BaCu2TiS4 (I222)

The starting structure is a calculated one from the Alexandria database (agm004773481).

How was it computed?
HSE06: hybrid DFT (VASP), gave the structure
G0W0@HSE06: many-body GW (VASP), at the HSE06 geometry
r2SCAN: meta-GGA DFT (VASP), relaxed for itself

Computing times, on virtual CPUs of a shared Intel Xeon server
Method | k-points | One run
HSE06 (VASP) | 3×3×3 | not given
r2SCAN (VASP) | 5×5×5 | not given
SCAN (GPAW) | 5×5×5 | 6 min on 2 CPUs
sX-LDA (VASP) | 3×3×3 | not given
G0W0@HSE06 (VASP) | 2×2×2 | not given
evGW@r2SCAN (VASP) | 2×2×2 | not given
One run is the wall time to compute the 8-atom cell from scratch, at fixed geometry with those k-points, plus any analysis of its bands, orbitals and charges, which differs between methods. Semilocal runs correct the energies, forces and stresses of HSE06 (VASP) and sX-LDA (VASP) for a coarse k-mesh, and a single run's time leaves them out.

A machine-learned potential finds that this structure, once disturbed, distorts and gains at least 25 meV per atom. The G0W0@HSE06 gap is rough, as its basis and k-mesh aren't fully converged. The formation energy's elemental references include the S8 molecule. The HSE06 k-mesh is coarse, which can put its gap about 0.05 eV off.

Where are the atoms?
The crystal is orthorhombic (I222). Its primitive cell in fractional coordinates:
a, b, c = 6.312, 6.312, 6.312 Å; α, β, γ = 122.75°, 107.64°, 98.97°
S 0.8407 0.8743 0.3842
S 0.4901 0.4564 0.6158
S 0.1593 0.5436 0.0336
S 0.5099 0.1257 0.9664
Ti 0.5 0.5 0
Cu 0.6566 0.1566 0.5
Cu 0.3434 0.8434 0.5
Ba 0 0 0

What is known of its stability?
At 0 K, N12 in the program VASP finds it unstable, with imaginary vibration at the zone centre (down to 37i cm⁻¹).

What does the calculation predict?
Property | HSE06 | G0W0@HSE06 | r2SCAN
Band gap (eV) | 1.73 | 1.99 | 0.89
Formation energy (eV/atom) | −1.255 | n/a | −1.289
Volume per atom (Å³) | 23.10 | n/a | 23.09
Harmonic-mean electron mass (m_e) | 1.048 | n/a | 1.024

In HSE06 the gap is direct. evGW@r2SCAN tends to overestimate gaps. The self-consistent evGW@r2SCAN in the program VASP gives a band gap of 2.40 eV. PBEsol in the program Quantum ESPRESSO disagrees on the harmonic-mean electron mass, giving 0.664 m_e.